Triclinic Rb4NiSi2O7 from first principles

The starting structure is that of Rb4CuSi2O7 (P-1), with Cu replaced by Ni.

VASP relaxed the atoms and the lattice in PBE+U, with PBE PAW potentials (O, Si, Ni_pv, Rb_sv), a 520 eV cutoff, Gaussian smearing of 0.05 eV, U = 6.2 eV on Ni d and 4×4×4 k-points along the computed cell's own vectors. r2SCAN was run once at that geometry, with no U, from the same starting spins. The spins are collinear and spin–orbit coupling is left out, so no moment has an orbital part. An atom's moment is the part within a sphere round it, so the atoms' moments needn't add up to the cell's. In a test, such moments on V to Ni lay typically 0.2 to 0.4 μB from measured ordered moments. In a test, a search of spin orders like the one below ended with antiparallel spins for three in four known antiferromagnets, and with parallel ones for seven in eight ferromagnets.

Computing times, on virtual CPUs of a shared Intel Xeon server
Method | k-points | Work | Runs | Total CPU time
PBE+U (VASP) | 4×4×4 | 1 cell of 14 atoms, relaxed | 8 | 12 h
r2SCAN (VASP) | 4×4×4 | 1 cell of 14 atoms, fixed geometry | 1 | 53 min
A total includes any relaxation, mostly from another method's geometry, and further runs for band edges, spin states, other properties or references, whose cells and meshes can differ.

The PBE+U formation energy is against the pure elements, each relaxed by the same method but with no U on Ni. It includes the fitted corrections of Wang et al. (2021) that the Materials Project uses: −0.687 eV for each O and −2.541 eV for each Ni. In a test on known compounds, such values lay typically 0.05 eV per atom from measured enthalpies, and over 0.18 in one case of ten. It doesn't show whether the crystal is stable against other compounds.

Property | Method and value
Net spin moment of the 14-atom cell | PBE+U gives 2.00 μB, r2SCAN gives 2.00 μB
Formation energy | PBE+U gives −2.409 eV/atom
Volume | PBE+U gives 19.42 Å³ per atom

In PBE+U the state given has parallel spins, and a gap at the computed k-points. Its spins started with sizes of 3 μB on Ni. The crystal was first relaxed from a start with parallel spins, and two other patterns of signs were then tried at that geometry. The first state is the one given. The nearest other had antiparallel spins that cancel, and lay within 1 meV per atom of Ni of it, above or below. So small a difference leaves the true order open. The relaxation kept the symmetry of the atoms and their starting spins. Any distortions of under 0.02 Å were then averaged out.

The crystal is triclinic (P-1). Its 14-atom cell in fractional coordinates:
a, b, c = 6.425, 7.137, 7.287 Å; α, β, γ = 114.16°, 100.91°, 107.3°
O 0.467 0.2434 0.2347
O 0.8223 0.7332 0.5675
O 0.1777 0.2668 0.4325
O 0.7927 0.1432 0.7645
O 0.2073 0.8568 0.2355
O 0.533 0.7566 0.7653
O 0 0 0
Si 0.2123 0.0797 0.2251
Si 0.7877 0.9203 0.7749
Ni 0.5 0.5 0.5
Rb 0.3196 0.0712 0.7135
Rb 0.6804 0.9288 0.2865
Rb 0.9234 0.4549 0.218
Rb 0.0766 0.5451 0.782

Spin moments in μB, in the same order of atoms:
PBE+U: 0.06 0.04 0.04 0.00 0.00 0.06 0.00 0.00 0.00 1.74 0.00 0.00 0.00 0.00
r2SCAN: 0.11 0.06 0.06 0.01 0.01 0.11 0.00 0.00 0.00 1.61 0.00 0.00 0.00 0.00